Relaxed structures: MnRu5Ga4

Films of MnRu5Ga4 were cut with (110) or (101) faces. Each has the bulk's composition, and bare surfaces. Indices refer to the conventional cell of the ordered crystal (P4/mmm). On the cubic axes of the simpler crystal in which Mn and Ga aren't told apart, (110) is of the type {110} and (101) is of the type {510}. The in-plane lattice was held at the bulk's, and all atoms relaxed.

The (110) surface of MnRu5Ga4 (P4/mmm), 8.4 Å film, spin-polarized, relaxed in r2SCAN (doubtful):
40
Lattice="14.9579 0 0 0 4.2382 0 0 0 19.319" pbc="T T F"
Ga 2.989 2.119 6.338
Ga 11.969 2.119 6.338
Mn 0 2.119 6.421
Ga 5.982 2.119 6.389
Ga 8.976 2.119 6.389
Ru 4.493 0 6.541
Ru 10.464 0 6.541
Ru 1.539 0 6.644
Ru 7.479 0 6.562
Ru 13.419 0 6.644
Mn 0 0 8.64
Ga 5.973 0 8.633
Ga 8.985 0 8.633
Ru 1.463 2.119 8.57
Ru 4.469 2.119 8.58
Ru 7.479 2.119 8.608
Ru 10.489 2.119 8.58
Ru 13.495 2.119 8.57
Ga 3.024 0 8.653
Ga 11.934 0 8.653
Ru 1.463 0 10.749
Ru 4.469 0 10.738
Ru 7.479 0 10.711
Ru 10.489 0 10.738
Ru 13.495 0 10.749
Mn 0 2.119 10.678
Ga 3.024 2.119 10.665
Ga 5.973 2.119 10.686
Ga 8.985 2.119 10.686
Ga 11.934 2.119 10.665
Ru 1.539 2.119 12.675
Ru 13.419 2.119 12.675
Ru 4.493 2.119 12.778
Ru 7.479 2.119 12.757
Ru 10.464 2.119 12.778
Mn 0 0 12.898
Ga 5.982 0 12.93
Ga 8.976 0 12.93
Ga 2.989 0 12.981
Ga 11.969 0 12.981

The (110) surface of MnRu5Ga4 (P4/mmm), 8.4 Å film, spin-polarized, relaxed in PBEsol:
40
Lattice="14.8896 0 0 0 4.2127 0 0 0 19.319" pbc="T T F"
Ga 2.916 2.106 6.318
Ga 11.974 2.106 6.318
Ga 5.938 2.106 6.4
Ga 8.951 2.106 6.4
Ru 4.428 0 6.56
Ru 7.445 0 6.602
Ru 10.462 0 6.56
Mn 0 2.106 6.552
Ru 1.455 0 6.659
Ru 13.434 0 6.659
Ga 2.987 0 8.631
Ga 5.929 0 8.635
Ga 8.96 0 8.635
Ga 11.902 0 8.631
Ru 1.44 2.106 8.6
Ru 4.411 2.106 8.589
Ru 7.445 2.106 8.616
Ru 10.479 2.106 8.589
Ru 13.45 2.106 8.6
Mn 0 0 8.651
Ru 1.44 0 10.719
Ru 4.411 0 10.73
Ru 7.445 0 10.703
Ru 10.479 0 10.73
Ru 13.45 0 10.719
Mn 0 2.106 10.668
Ga 2.987 2.106 10.688
Ga 5.929 2.106 10.684
Ga 8.96 2.106 10.684
Ga 11.902 2.106 10.688
Ru 1.455 2.106 12.66
Ru 7.445 2.106 12.717
Ru 13.434 2.106 12.66
Mn 0 0 12.767
Ru 4.428 2.106 12.759
Ru 10.462 2.106 12.759
Ga 5.938 0 12.919
Ga 8.951 0 12.919
Ga 2.916 0 13
Ga 11.974 0 13

The (101) surface of MnRu5Ga4 (P4/mmm), 11.7 Å film, spin-polarized, relaxed in r2SCAN (doubtful):
40
Lattice="15.2552 0 0 0 2.9968 0 0 0 24.1219" pbc="T T F"
Ga 8.554 0 6.644
Ru 1.166 1.498 6.732
Ga 11.7 0 7.215
Ru 4.293 1.498 7.186
Mn 14.572 0 7.56
Ru 6.843 1.498 7.643
Ru 9.928 1.498 8.131
Ga 2.476 0 8.239
Ru 12.879 1.498 8.848
Ga 5.257 0 8.983
Ru 0.568 1.498 9.322
Ga 8.208 0 9.432
Ga 11.11 0 9.987
Ru 3.468 1.498 10.039
Mn 14.112 0 10.577
Ru 6.479 1.498 10.626
Ga 1.714 0 11.163
Ru 9.431 1.498 11.19
Ga 4.672 0 11.777
Ru 12.348 1.498 11.767
Ga 7.648 0 12.344
Ru 15.227 1.498 12.355
Ru 2.889 1.498 12.932
Ga 10.606 0 12.959
Mn 13.463 0 13.545
Ru 5.841 1.498 13.496
Ga 1.21 0 14.135
Ru 8.852 1.498 14.083
Ga 4.112 0 14.69
Ru 11.752 1.498 14.8
Ga 7.063 0 15.139
Ru 14.696 1.498 15.274
Ga 9.844 0 15.883
Ru 2.392 1.498 15.991
Ru 5.477 1.498 16.479
Mn 13.003 0 16.562
Ga 0.619 0 16.906
Ru 8.027 1.498 16.936
Ru 11.154 1.498 17.389
Ga 3.766 0 17.478

The (101) surface of MnRu5Ga4 (P4/mmm), 11.7 Å film, spin-polarized, relaxed in PBEsol:
40
Lattice="15.1846 0 0 0 2.9788 0 0 0 24.1219" pbc="T T F"
Ga 8.509 0 6.647
Ru 1.099 1.489 6.769
Ga 11.749 0 7.19
Ru 4.163 1.489 7.239
Mn 14.622 0 7.712
Ru 6.826 1.489 7.694
Ru 9.949 1.489 8.096
Ga 2.405 0 8.268
Ru 12.888 1.489 8.874
Ga 5.202 0 8.965
Ga 8.171 0 9.382
Ru 0.536 1.489 9.435
Ga 11.073 0 9.961
Ru 3.417 1.489 10.074
Mn 14.053 0 10.613
Ru 6.444 1.489 10.625
Ru 9.373 1.489 11.141
Ga 1.712 0 11.242
Ru 12.321 1.489 11.741
Ga 4.653 0 11.784
Ga 7.61 0 12.338
Ru 15.126 1.489 12.381
Ga 10.551 0 12.879
Ru 2.89 1.489 12.981
Mn 13.395 0 13.509
Ru 5.819 1.489 13.497
Ru 8.846 1.489 14.048
Ga 1.19 0 14.161
Ga 4.092 0 14.74
Ru 11.727 1.489 14.687
Ga 7.061 0 15.157
Ru 14.56 1.489 15.248
Ga 9.858 0 15.853
Ru 2.314 1.489 16.026
Mn 12.825 0 16.41
Ru 5.437 1.489 16.428
Ga 0.514 0 16.932
Ru 8.1 1.489 16.883
Ru 11.164 1.489 17.353
Ga 3.754 0 17.475
